Relaxed structures: AgInTiS3

Films of AgInTiS3 with (010) faces were cut to different thicknesses. Each has the bulk's composition, and bare surfaces. Indices refer to the conventional cell of the ordered crystal (Cmcm). The in-plane lattice was held at the bulk's, and all atoms relaxed.

AgInTiS3 (Cmcm), relaxed in PBEsol:
{"group": "Cmcm", "cell": {"a": 3.444, "b": 15.128, "c": 9.592}, "sites": [["Ag", "4c", 0, 0.3085, 0.75], ["In", "4c", 0, 0.3365, 0.25], ["S", "4c", 0, 0.0343, 0.75], ["S", "8f", 0, 0.3903, 0.5322], ["Ti", "4a", 0, 0, 0]]}

AgInTiS3 (Cmcm), relaxed in r2SCAN+D3(BJ)-ATM:
{"group": "Cmcm", "cell": {"a": 3.477, "b": 15.153, "c": 9.685}, "sites": [["Ag", "4c", 0, 0.3069, 0.75], ["In", "4c", 0, 0.3373, 0.25], ["S", "4c", 0, 0.0344, 0.75], ["S", "8f", 0, 0.3904, 0.5308], ["Ti", "4a", 0, 0, 0]]}

The (010) surface of AgInTiS3 (Cmcm), 7.6 Å film, relaxed in r2SCAN:
12
Lattice="9.6993 0 0 0 3.4954 0 0 0 18.7924" pbc="T T F"
In 7.274 0 6.779
Ag 2.425 0 7.077
S 0.185 0 7.695
S 4.665 0 7.695
S 7.274 1.748 8.869
Ti 0 1.748 9.396
Ti 4.85 1.748 9.396
S 2.425 1.748 9.923
S 5.034 0 11.097
S 9.515 0 11.097
Ag 7.274 0 11.715
In 2.425 0 12.014

The (010) surface of AgInTiS3 (Cmcm), 7.6 Å film, relaxed in PBEsol:
12
Lattice="9.5917 0 0 0 3.4441 0 0 0 18.7924" pbc="T T F"
In 7.194 0 6.777
Ag 2.398 0 7.152
S 0.17 0 7.692
S 4.626 0 7.692
S 7.194 1.722 8.874
Ti 0 1.722 9.396
Ti 4.796 1.722 9.396
S 2.398 1.722 9.918
S 4.965 0 11.101
S 9.422 0 11.101
Ag 7.194 0 11.64
In 2.398 0 12.016

The (010) surface of AgInTiS3 (Cmcm), 7.6 Å film, relaxed in r2SCAN+D3(BJ)-ATM:
12
Lattice="9.6866 0 0 0 3.4766 0 0 0 18.7924" pbc="T T F"
In 7.265 0 6.78
Ag 2.422 0 7.099
S 0.179 0 7.693
S 4.664 0 7.693
S 7.265 1.738 8.875
Ti 0 1.738 9.396
Ti 4.843 1.738 9.396
S 2.422 1.738 9.918
S 5.022 0 11.1
S 9.507 0 11.1
Ag 7.265 0 11.693
In 2.422 0 12.012

The (010) surface of AgInTiS3 (Cmcm), 15.1 Å film, relaxed in r2SCAN:
24
Lattice="9.6993 0 0 0 3.4954 0 0 0 26.3567" pbc="T T F"
In 7.274 0 6.621
Ag 2.425 0 7.122
S 0.175 0 7.664
S 4.675 0 7.664
S 7.274 1.748 8.767
Ti 4.965 1.748 9.372
Ti 9.584 1.748 9.372
S 2.425 1.748 9.896
S 5.176 0 11.014
S 9.373 0 11.014
In 2.425 0 11.809
Ag 7.274 0 12.354
Ag 2.425 1.748 14.003
In 7.274 1.748 14.547
S 0.326 1.748 15.342
S 4.524 1.748 15.342
S 7.274 0 16.461
Ti 0.115 0 16.985
Ti 4.735 0 16.985
S 2.425 0 17.589
S 5.024 1.748 18.692
S 9.525 1.748 18.692
Ag 7.274 1.748 19.235
In 2.425 1.748 19.736

The (010) surface of AgInTiS3 (Cmcm), 15.1 Å film, relaxed in PBEsol:
24
Lattice="9.5917 0 0 0 3.4441 0 0 0 26.3567" pbc="T T F"
In 7.194 0 6.737
Ag 2.398 0 7.215
S 0.165 0 7.708
S 4.631 0 7.708
S 7.194 1.722 8.867
Ti 4.891 1.722 9.422
Ti 9.497 1.722 9.422
S 2.398 1.722 9.917
S 5.106 0 11.072
S 9.282 0 11.072
In 2.398 0 11.845
Ag 7.194 0 12.318
Ag 2.398 1.722 14.039
In 7.194 1.722 14.512
S 0.31 1.722 15.284
S 4.486 1.722 15.284
S 7.194 0 16.44
Ti 0.095 0 16.935
Ti 4.701 0 16.935
S 2.398 0 17.49
S 4.961 1.722 18.649
S 9.427 1.722 18.649
Ag 7.194 1.722 19.142
In 2.398 1.722 19.62

The (010) surface of AgInTiS3 (Cmcm), 15.1 Å film, relaxed in r2SCAN+D3(BJ)-ATM:
24
Lattice="9.6866 0 0 0 3.4766 0 0 0 26.3567" pbc="T T F"
In 7.265 0 6.672
Ag 2.422 0 7.167
S 0.171 0 7.698
S 4.672 0 7.698
S 7.265 1.738 8.82
Ti 4.954 1.738 9.408
Ti 9.576 1.738 9.408
S 2.422 1.738 9.915
S 5.156 0 11.055
S 9.374 0 11.055
In 2.422 0 11.829
Ag 7.265 0 12.348
Ag 2.422 1.738 14.009
In 7.265 1.738 14.527
S 0.312 1.738 15.302
S 4.531 1.738 15.302
S 7.265 0 16.442
Ti 0.111 0 16.949
Ti 4.733 0 16.949
S 2.422 0 17.537
S 5.014 1.738 18.659
S 9.515 1.738 18.659
Ag 7.265 1.738 19.189
In 2.422 1.738 19.685

The (010) surface of AgInTiS3 (Cmcm), 22.7 Å film, relaxed in r2SCAN:
36
Lattice="9.6993 0 0 0 3.4954 0 0 0 33.9209" pbc="T T F"
In 7.274 0 6.598
Ag 2.425 0 7.077
S 0.175 0 7.623
S 4.674 0 7.623
S 7.274 1.748 8.74
Ti 4.957 1.748 9.332
Ti 9.592 1.748 9.332
S 2.425 1.748 9.858
S 5.168 0 10.976
S 9.381 0 10.976
In 2.425 0 11.78
Ag 7.274 0 12.289
Ag 2.425 1.748 13.982
In 7.274 1.748 14.482
S 0.317 1.748 15.307
S 4.533 1.748 15.307
S 7.274 0 16.409
Ti 0 0 16.96
Ti 4.85 0 16.96
S 2.425 0 17.512
S 5.166 1.748 18.614
S 9.383 1.748 18.614
In 2.425 1.748 19.438
Ag 7.274 1.748 19.939
Ag 2.425 0 21.632
In 7.274 0 22.141
S 0.318 0 22.945
S 4.532 0 22.945
S 7.274 1.748 24.063
Ti 0.107 1.748 24.589
Ti 4.743 1.748 24.589
S 2.425 1.748 25.181
S 5.025 0 26.298
S 9.524 0 26.298
Ag 7.274 0 26.844
In 2.425 0 27.323

The (010) surface of AgInTiS3 (Cmcm), 22.7 Å film, relaxed in PBEsol:
36
Lattice="9.5917 0 0 0 3.4441 0 0 0 33.9209" pbc="T T F"
In 7.194 0 6.766
Ag 2.398 0 7.217
S 0.165 0 7.714
S 4.63 0 7.714
S 7.194 1.722 8.887
Ti 4.885 1.722 9.429
Ti 9.503 1.722 9.429
S 2.398 1.722 9.921
S 5.101 0 11.08
S 9.286 0 11.08
In 2.398 0 11.855
Ag 7.194 0 12.313
Ag 2.398 1.722 14.058
In 7.194 1.722 14.5
S 0.312 1.722 15.304
S 4.483 1.722 15.304
S 7.194 0 16.444
Ti 0 0 16.96
Ti 4.796 0 16.96
S 2.398 0 17.477
S 5.108 1.722 18.617
S 9.279 1.722 18.617
In 2.398 1.722 19.421
Ag 7.194 1.722 19.863
Ag 2.398 0 21.608
In 7.194 0 22.066
S 0.306 0 22.841
S 4.49 0 22.841
S 7.194 1.722 24
Ti 0.089 1.722 24.491
Ti 4.707 1.722 24.491
S 2.398 1.722 25.034
S 4.961 0 26.207
S 9.426 0 26.207
Ag 7.194 0 26.704
In 2.398 0 27.155

The (010) surface of AgInTiS3 (Cmcm), 22.7 Å film, relaxed in r2SCAN+D3(BJ)-ATM:
36
Lattice="9.6866 0 0 0 3.4766 0 0 0 33.9209" pbc="T T F"
In 7.265 0 6.691
Ag 2.422 0 7.147
S 0.172 0 7.685
S 4.671 0 7.685
S 7.265 1.738 8.828
Ti 4.945 1.738 9.397
Ti 9.585 1.738 9.397
S 2.422 1.738 9.9
S 5.148 0 11.046
S 9.382 0 11.046
In 2.422 0 11.822
Ag 7.265 0 12.32
Ag 2.422 1.738 14.016
In 7.265 1.738 14.501
S 0.305 1.738 15.302
S 4.538 1.738 15.302
S 7.265 0 16.431
Ti 0 0 16.96
Ti 4.843 0 16.96
S 2.422 0 17.49
S 5.149 1.738 18.619
S 9.381 1.738 18.619
In 2.422 1.738 19.42
Ag 7.265 1.738 19.905
Ag 2.422 0 21.601
In 7.265 0 22.099
S 0.305 0 22.875
S 4.538 0 22.875
S 7.265 1.738 24.021
Ti 0.101 1.738 24.524
Ti 4.742 1.738 24.524
S 2.422 1.738 25.093
S 5.015 0 26.236
S 9.515 0 26.236
Ag 7.265 0 26.774
In 2.422 0 27.23
